Tetragonal LaCoNiP2 from first principles

The starting structure is a calculated one from the Alexandria database (agm005021643).

Method
r2SCAN: meta-GGA DFT (our DFT code), gave the structure
PBEsol: plane-wave DFT (our DFT code), relaxed for itself
PET-OMat-S: machine-learned potential, relaxed for itself
HSE12: hybrid DFT (our DFT code), at the r2SCAN geometry

Computing times, on virtual CPUs of a shared AMD EPYC server
Method | k-points | One run
r2SCAN (our DFT code) | 10×10×10 | 64 s on 2 CPUs
r2SCAN (VASP) | 10×10×10 | not given
PBEsol (our DFT code) | 10×10×10 | 89 s on 1 CPU
r2SCAN+rVV10 (our DFT code) | 10×10×10 | 88 s on 2 CPUs
HSE06 (our DFT code) | 10×10×10 | 83 s on 12 CPUs
HSE12 (our DFT code) | 10×10×10 | 90 s on 12 CPUs
HSE06 (VASP) | 10×10×10 | not given
PET-OMat-S | n/a | under 1 s on 1 CPU
PBEsol+DMFT (w2dynamics) | 10×10×10 | not given
One run is the wall time to compute the 5-atom cell from scratch, at fixed geometry with those k-points, plus any analysis of its bands, orbitals and charges, which differs between methods. HSE06 (VASP) takes its exact exchange from every second k-point along each axis. DMFT's k-points and times are for primitive cells, which can have fewer atoms, and one run covers its bands and all the iterations of its loop.

r2SCAN tends to overstate a metal's moments. The formation energy's elemental references include orthorhombic P. HSE12 tends to make a metal's bands too wide and its moments too large, so a GGA is often nearer to measurement. HSE12 is a refit of the screened hybrid HSE06, with more exact exchange. The density of states is a broadened average over interpolated bands, and can be 20% or more from the value at the Fermi level itself. Bulk LaCoNiP2 was computed with parallel spins. At its relaxed geometry under PBEsol, the lower of two antiparallel starts ends within 15 meV per magnetic atom, so the true order is left open. That test may not hold for r2SCAN, which finds much larger moments.

Properties
Property | Method and value
Formation energy (eV/atom) | r2SCAN gives −1.045, PBEsol gives −1.045, PET-OMat-S gives −0.984
Spin moment per atom (μB) | r2SCAN gives 0.34, PBEsol gives 0.22, HSE12 gives 0.42
Volume per atom (Å³) | r2SCAN gives 16.13, PBEsol gives 15.49, PET-OMat-S gives 16.09
Bulk modulus (GPa) | PBEsol gives 116, PET-OMat-S gives 109
Density of states at E_F (states/eV per atom) | r2SCAN gives 0.42, PBEsol gives 0.88, HSE12 gives 0.30
Shear modulus (GPa) | PBEsol gives 46, PET-OMat-S gives 42

It has no band gap in r2SCAN. It has none in HSE06 or HSE12 either. Dynamical mean-field theory (PBEsol+DMFT in w2dynamics; U = 7.3 eV and J = 0.88 eV on Co d; U = 8.5 eV and J = 0.93 eV on Ni d; a static U of 2 eV on P p; no 4f states) describes the paramagnet at 600 K. Such results depend on U and J, and some true Mott insulators stay metals. The paramagnet is a Fermi liquid. It has a mass enhancement of 1.4 and no large unscreened d moment.

Stability
At 0 K, PBEsol finds no imaginary vibration at the zone centre.

Structure
Tetragonal, I-4m2 (No. 119), with a = 3.808 Å, c = 11.123 Å
P 4e (0, 0, 0.3553)
Co 2c (0, 1/2, 1/4)
Ni 2d (1/2, 0, 1/4)
La 2a (0, 0, 0)